Relaxed structures: InAl5Sb6

One point defect at a time was put into InAl5Sb6: Al vacancy (site 1 of 5); Sb vacancy (site 4 of 6); Al interstitial. The perfect cell has 48 atoms. Its lattice was held, and the atoms relaxed.

InAl5Sb6 (P3m1), relaxed in PBEsol:
{"group": "P3m1", "cell": {"a": 4.398, "c": 21.511}, "sites": [["Al", "1a", 0, 0, 0.1691], ["Al", "1a", 0, 0, 0.6613], ["Al", "1b", "1/3", "2/3", 0.0048], ["Al", "1b", "1/3", "2/3", 0.4973], ["Al", "1c", "2/3", "1/3", 0.3332], ["In", "1c", "2/3", "1/3", 0.8344], ["Sb", "1a", 0, 0, 0.293], ["Sb", "1a", 0, 0, 0.7846], ["Sb", "1b", "1/3", "2/3", 0.1288], ["Sb", "1b", "1/3", "2/3", 0.6213], ["Sb", "1c", "2/3", "1/3", 0.4571], ["Sb", "1c", "2/3", "1/3", 0.965]]}

InAl5Sb6 (P3m1), relaxed in r2SCAN+rVV10:
{"group": "P3m1", "cell": {"a": 4.397, "c": 21.531}, "sites": [["Al", "1a", 0, 0, 0.1691], ["Al", "1a", 0, 0, 0.6613], ["Al", "1b", "1/3", "2/3", 0.0048], ["Al", "1b", "1/3", "2/3", 0.4974], ["Al", "1c", "2/3", "1/3", 0.3332], ["In", "1c", "2/3", "1/3", 0.8345], ["Sb", "1a", 0, 0, 0.293], ["Sb", "1a", 0, 0, 0.7844], ["Sb", "1b", "1/3", "2/3", 0.1288], ["Sb", "1b", "1/3", "2/3", 0.6213], ["Sb", "1c", "2/3", "1/3", 0.4571], ["Sb", "1c", "2/3", "1/3", 0.9651]]}

A neutral Al vacancy (site 1 of 5) in InAl5Sb6 (P3m1), 48-atom cell, spin-polarized, relaxed in r2SCAN:
{"group": "P3m1", "cell": {"a": 8.825, "c": 21.607}, "sites": [["Al", "1a", 0, 0, 0.6691], ["Al", "1b", "1/3", "2/3", 0.5032], ["Al", "1c", "2/3", "1/3", 0.3373], ["Al", "1c", "2/3", "1/3", 0.8324], ["Al", "3d", 0.1669, 0.3339, 0.3381], ["Al", "3d", 0.1677, 0.3354, 0.8338], ["Al", "3d", 0.3333, 0.1666, 0.5031], ["Al", "3d", 0.338, 0.169, 0.9969], ["Al", "3d", 0.5001, 0.0002, 0.6679], ["In", "1a", 0, 0, 0.1642], ["In", "3d", 0.0012, 0.5006, 0.1597], ["Sb", "1a", 0, 0, 0.0339], ["Sb", "1a", 0, 0, 0.5441], ["Sb", "1b", "1/3", "2/3", 0.3791], ["Sb", "1b", "1/3", "2/3", 0.8763], ["Sb", "1c", "2/3", "1/3", 0.213], ["Sb", "1c", "2/3", "1/3", 0.7082], ["Sb", "3d", 0.0001, 0.5, 0.5436], ["Sb", "3d", 0.0198, 0.5099, 0.0303], ["Sb", "3d", 0.1675, 0.3349, 0.7088], ["Sb", "3d", 0.1677, 0.3354, 0.2148], ["Sb", "3d", 0.3331, 0.1666, 0.8725], ["Sb", "3d", 0.3334, 0.1667, 0.3786]]}

A neutral Al vacancy (site 1 of 5) in InAl5Sb6 (P3m1), 48-atom cell, spin-polarized, relaxed in PBEsol:
{"group": "P3m1", "cell": {"a": 8.796, "c": 21.511}, "sites": [["Al", "1a", 0, 0, 0.5032], ["Al", "1b", "1/3", "2/3", 0.3355], ["Al", "1b", "1/3", "2/3", 0.833], ["Al", "1c", "2/3", "1/3", 0.6711], ["Al", "3d", 0.0075, 0.5037, 0.9973], ["Al", "3d", 0.1665, 0.3331, 0.6684], ["Al", "3d", 0.3241, 0.162, 0.8359], ["Al", "3d", 0.3329, 0.1664, 0.3375], ["Al", "3d", 0.5003, 0.0005, 0.5031], ["In", "1c", "2/3", "1/3", 0.163], ["In", "3d", 0.1654, 0.3307, 0.1573], ["Sb", "1a", 0, 0, 0.3785], ["Sb", "1a", 0, 0, 0.8882], ["Sb", "1b", "1/3", "2/3", 0.2103], ["Sb", "1b", "1/3", "2/3", 0.7084], ["Sb", "1c", "2/3", "1/3", 0.0328], ["Sb", "1c", "2/3", "1/3", 0.5453], ["Sb", "3d", 0.0005, 0.5002, 0.378], ["Sb", "3d", 0.1513, 0.3026, 0.0274], ["Sb", "3d", 0.1666, 0.3332, 0.5436], ["Sb", "3d", 0.3305, 0.1653, 0.7103], ["Sb", "3d", 0.3307, 0.1653, 0.2137], ["Sb", "3d", 0.5005, 0.0011, 0.8726]]}

A neutral Al vacancy (site 1 of 5) in InAl5Sb6 (P3m1), 48-atom cell, spin-polarized, relaxed in r2SCAN+rVV10:
{"group": "P3m1", "cell": {"a": 8.795, "c": 21.531}, "sites": [["Al", "1a", 0, 0, 0.5032], ["Al", "1b", "1/3", "2/3", 0.3366], ["Al", "1b", "1/3", "2/3", 0.8325], ["Al", "1c", "2/3", "1/3", 0.6697], ["Al", "3d", 0.0055, 0.5027, 0.9972], ["Al", "3d", 0.1667, 0.3334, 0.6681], ["Al", "3d", 0.33, 0.165, 0.8345], ["Al", "3d", 0.3328, 0.1664, 0.338], ["Al", "3d", 0.5001, 0.0001, 0.5031], ["In", "1c", "2/3", "1/3", 0.1639], ["In", "3d", 0.1657, 0.3314, 0.1588], ["Sb", "1a", 0, 0, 0.3789], ["Sb", "1a", 0, 0, 0.8792], ["Sb", "1b", "1/3", "2/3", 0.212], ["Sb", "1b", "1/3", "2/3", 0.7082], ["Sb", "1c", "2/3", "1/3", 0.0337], ["Sb", "1c", "2/3", "1/3", 0.5444], ["Sb", "3d", 0.0002, 0.5001, 0.3784], ["Sb", "3d", 0.1546, 0.3091, 0.0293], ["Sb", "3d", 0.1666, 0.3332, 0.5436], ["Sb", "3d", 0.331, 0.1655, 0.2145], ["Sb", "3d", 0.3313, 0.1657, 0.7093], ["Sb", "3d", 0.5001, 0.0002, 0.8727]]}

A neutral Sb vacancy (site 4 of 6) in InAl5Sb6 (P3m1), 48-atom cell, relaxed in r2SCAN:
47
Lattice="8.8252 0 0 -4.4126 7.6429 0 0 0 21.6073" pbc="T T T"
Sb 2.217 6.363 0.724
Sb 0.015 2.539 0.757
Sb 4.427 2.53 0.762
Sb -2.184 6.365 0.762
In -0.013 2.555 3.589
In 4.384 2.585 3.631
In -2.253 6.375 3.631
In 2.166 6.392 3.565
Sb 2.177 1.291 4.726
Sb 6.602 1.29 4.696
Sb -0.022 5.102 4.696
Sb 4.337 5.139 4.774
Al 2.114 1.327 7.405
Al 6.574 1.28 7.372
Al -0.027 5.131 7.372
Al 4.243 5.193 7.504
Sb 6.534 3.871 8.148
Sb 4.347 0.038 8.212
Sb -0.066 0.122 8.448
Sb 2.068 3.817 8.448
Al 6.125 4.107 10.727
Al 0.034 7.624 10.878
Al -0.038 0.307 11.241
Al 1.922 3.702 11.241
Sb 4.328 2.515 11.792
Sb 2.218 6.363 11.778
Sb -2.22 6.459 11.792
Al 0.284 2.383 13.648
Al 2.212 6.366 14.434
Al 4.553 2.496 14.457
Al -2.091 6.274 14.457
Sb 6.869 1.313 15.108
Sb 0.091 4.86 15.108
Sb 2.286 1.228 15.158
Sb 4.457 5.07 15.255
Al 6.724 1.276 17.822
Al 0.051 5.004 17.822
Al 2.237 1.256 17.858
Al 4.463 5.066 17.926
Sb 0.067 7.604 18.665
Sb -2.156 3.792 18.798
Sb 2.252 3.786 18.792
Sb -4.359 7.621 18.792
Al 0.019 7.632 21.411
Al -2.189 3.812 21.489
Al 2.225 3.803 21.479
Al -4.387 7.636 21.479

A neutral Sb vacancy (site 4 of 6) in InAl5Sb6 (P3m1), 48-atom cell, relaxed in PBEsol:
47
Lattice="8.7955 0 0 -4.3978 7.6172 0 0 0 21.5105" pbc="T T T"
Sb 0.012 2.532 0.747
Sb 2.203 6.345 0.705
Sb 4.41 2.52 0.758
Sb -2.176 6.346 0.758
In 2.159 6.371 3.526
In -0.012 2.546 3.559
In 4.37 2.582 3.609
In -2.25 6.35 3.609
Sb 2.171 1.286 4.718
Sb 6.584 1.282 4.683
Sb -0.017 5.083 4.683
Sb 4.315 5.126 4.774
Al 2.098 1.328 7.4
Al 6.562 1.268 7.363
Al -0.016 5.109 7.363
Al 4.216 5.183 7.513
Sb 6.51 3.859 8.109
Sb 4.33 0.039 8.185
Sb -0.062 0.124 8.464
Sb 2.06 3.8 8.464
Al 6.124 4.081 10.698
Al 0.05 7.588 10.853
Al -0.044 0.367 11.261
Al 1.859 3.663 11.261
Sb 4.301 2.505 11.741
Sb 2.24 6.324 11.719
Sb -2.218 6.449 11.741
Al 0.298 2.367 13.495
Al 4.551 2.481 14.395
Al -2.072 6.244 14.395
Al 2.193 6.351 14.37
Sb 6.883 1.322 15.017
Sb 0.098 4.804 15.017
Sb 2.271 1.228 15.059
Sb 4.438 5.055 15.172
Al 6.703 1.275 17.718
Al 0.048 4.984 17.718
Al 2.219 1.258 17.751
Al 4.448 5.049 17.829
Sb 0.063 7.581 18.547
Sb -2.149 3.78 18.705
Sb 2.243 3.776 18.697
Sb -4.347 7.596 18.697
Al 0.012 7.61 21.286
Al -2.187 3.802 21.383
Al 2.217 3.79 21.372
Al -4.373 7.611 21.372

A neutral Sb vacancy (site 4 of 6) in InAl5Sb6 (P3m1), 48-atom cell, relaxed in r2SCAN+rVV10:
47
Lattice="8.7946 0 0 -4.3973 7.6164 0 0 0 21.531" pbc="T T T"
Sb 2.208 6.342 0.717
Sb 0.015 2.53 0.752
Sb 4.412 2.521 0.762
Sb -2.175 6.343 0.762
In 2.159 6.37 3.543
In -0.012 2.546 3.569
In 4.37 2.579 3.615
In -2.247 6.351 3.615
Sb 2.171 1.285 4.713
Sb 6.582 1.284 4.681
Sb -0.02 5.083 4.681
Sb 4.32 5.122 4.768
Al 2.106 1.323 7.386
Al 6.555 1.273 7.351
Al -0.024 5.111 7.351
Al 4.226 5.177 7.495
Sb 6.514 3.856 8.121
Sb 4.333 0.037 8.184
Sb -0.063 0.124 8.434
Sb 2.06 3.801 8.434
Al 6.126 4.08 10.701
Al 0.038 7.594 10.847
Al -0.041 0.329 11.221
Al 1.893 3.68 11.221
Sb 4.311 2.506 11.75
Sb 2.219 6.336 11.734
Sb -2.213 6.439 11.75
Al 0.285 2.374 13.559
Al 4.538 2.485 14.407
Al -2.082 6.252 14.407
Al 2.199 6.347 14.385
Sb 6.855 1.315 15.047
Sb 0.09 4.83 15.047
Sb 2.27 1.228 15.095
Sb 4.439 5.054 15.197
Al 2.224 1.255 17.786
Al 6.701 1.274 17.751
Al 0.048 4.985 17.751
Al 4.446 5.05 17.858
Sb 0.065 7.579 18.587
Sb -2.15 3.78 18.731
Sb 2.242 3.774 18.724
Sb -4.346 7.596 18.724
Al 0.017 7.606 21.326
Al -2.183 3.799 21.412
Al 2.218 3.789 21.402
Al -4.371 7.609 21.402

A neutral Al interstitial in InAl5Sb6 (P3m1), 48-atom cell, relaxed in r2SCAN:
{"group": "P3m1", "cell": {"a": 8.825, "c": 21.607}, "sites": [["Al", "1a", 0, 0, 0.3402], ["Al", "1a", 0, 0, 0.828], ["Al", "1a", 0, 0, 0.9536], ["Al", "1b", "1/3", "2/3", 0.6669], ["Al", "1c", "2/3", "1/3", 0.5034], ["Al", "1c", "2/3", "1/3", 0.9949], ["Al", "3d", 0.0002, 0.5001, 0.3411], ["Al", "3d", 0.1667, 0.3334, 0.5037], ["Al", "3d", 0.1694, 0.3389, 0.9965], ["Al", "3d", 0.3346, 0.1673, 0.6663], ["Al", "3d", 0.501, 0.002, 0.8298], ["In", "1b", "1/3", "2/3", 0.1702], ["In", "3d", 0.3341, 0.167, 0.1686], ["Sb", "1a", 0, 0, 0.2175], ["Sb", "1a", 0, 0, 0.7048], ["Sb", "1b", "1/3", "2/3", 0.0394], ["Sb", "1b", "1/3", "2/3", 0.5436], ["Sb", "1c", "2/3", "1/3", 0.38], ["Sb", "1c", "2/3", "1/3", 0.8714], ["Sb", "3d", 0.1664, 0.3328, 0.3802], ["Sb", "3d", 0.1687, 0.3375, 0.8706], ["Sb", "3d", 0.3337, 0.1668, 0.5432], ["Sb", "3d", 0.3366, 0.1683, 0.037], ["Sb", "3d", 0.5001, 0.0002, 0.7065], ["Sb", "3d", 0.5002, 0.0003, 0.2184]]}

A neutral Al interstitial in InAl5Sb6 (P3m1), 48-atom cell, relaxed in PBEsol:
{"group": "P3m1", "cell": {"a": 8.796, "c": 21.511}, "sites": [["Al", "1a", 0, 0, 0.3403], ["Al", "1a", 0, 0, 0.8256], ["Al", "1a", 0, 0, 0.9528], ["Al", "1b", "1/3", "2/3", 0.6671], ["Al", "1c", "2/3", "1/3", 0.5034], ["Al", "1c", "2/3", "1/3", 0.9948], ["Al", "3d", 0.1667, 0.3334, 0.5039], ["Al", "3d", 0.1714, 0.3427, 0.9971], ["Al", "3d", 0.3359, 0.1679, 0.6665], ["Al", "3d", 0.5003, 0.0006, 0.341], ["Al", "3d", 0.5011, 0.0023, 0.8307], ["In", "1b", "1/3", "2/3", 0.1722], ["In", "3d", 0.3329, 0.1665, 0.1676], ["Sb", "1a", 0, 0, 0.2173], ["Sb", "1a", 0, 0, 0.7028], ["Sb", "1b", "1/3", "2/3", 0.0417], ["Sb", "1b", "1/3", "2/3", 0.5436], ["Sb", "1c", "2/3", "1/3", 0.38], ["Sb", "1c", "2/3", "1/3", 0.8715], ["Sb", "3d", 0.0005, 0.5002, 0.7071], ["Sb", "3d", 0.1665, 0.3331, 0.3799], ["Sb", "3d", 0.1678, 0.3355, 0.871], ["Sb", "3d", 0.3341, 0.167, 0.5432], ["Sb", "3d", 0.335, 0.1675, 0.0362], ["Sb", "3d", 0.5012, 0.0024, 0.218]]}

A neutral Al interstitial in InAl5Sb6 (P3m1), 48-atom cell, relaxed in r2SCAN+rVV10:
{"group": "P3m1", "cell": {"a": 8.795, "c": 21.531}, "sites": [["Al", "1a", 0, 0, 0.3401], ["Al", "1a", 0, 0, 0.8278], ["Al", "1a", 0, 0, 0.9536], ["Al", "1b", "1/3", "2/3", 0.6668], ["Al", "1c", "2/3", "1/3", 0.5034], ["Al", "1c", "2/3", "1/3", 0.9949], ["Al", "3d", 0, 0.5, 0.341], ["Al", "3d", 0.1667, 0.3334, 0.5037], ["Al", "3d", 0.1699, 0.3397, 0.9967], ["Al", "3d", 0.3347, 0.1673, 0.6663], ["Al", "3d", 0.5009, 0.0019, 0.8299], ["In", "1b", "1/3", "2/3", 0.1706], ["In", "3d", 0.3339, 0.167, 0.1683], ["Sb", "1a", 0, 0, 0.2174], ["Sb", "1a", 0, 0, 0.7046], ["Sb", "1b", "1/3", "2/3", 0.04], ["Sb", "1b", "1/3", "2/3", 0.5435], ["Sb", "1c", "2/3", "1/3", 0.38], ["Sb", "1c", "2/3", "1/3", 0.8715], ["Sb", "3d", 0.1664, 0.3328, 0.38], ["Sb", "3d", 0.1688, 0.3375, 0.8708], ["Sb", "3d", 0.3336, 0.1668, 0.5432], ["Sb", "3d", 0.3366, 0.1683, 0.037], ["Sb", "3d", 0.5, 0.0001, 0.7066], ["Sb", "3d", 0.5004, 0.0008, 0.2184]]}
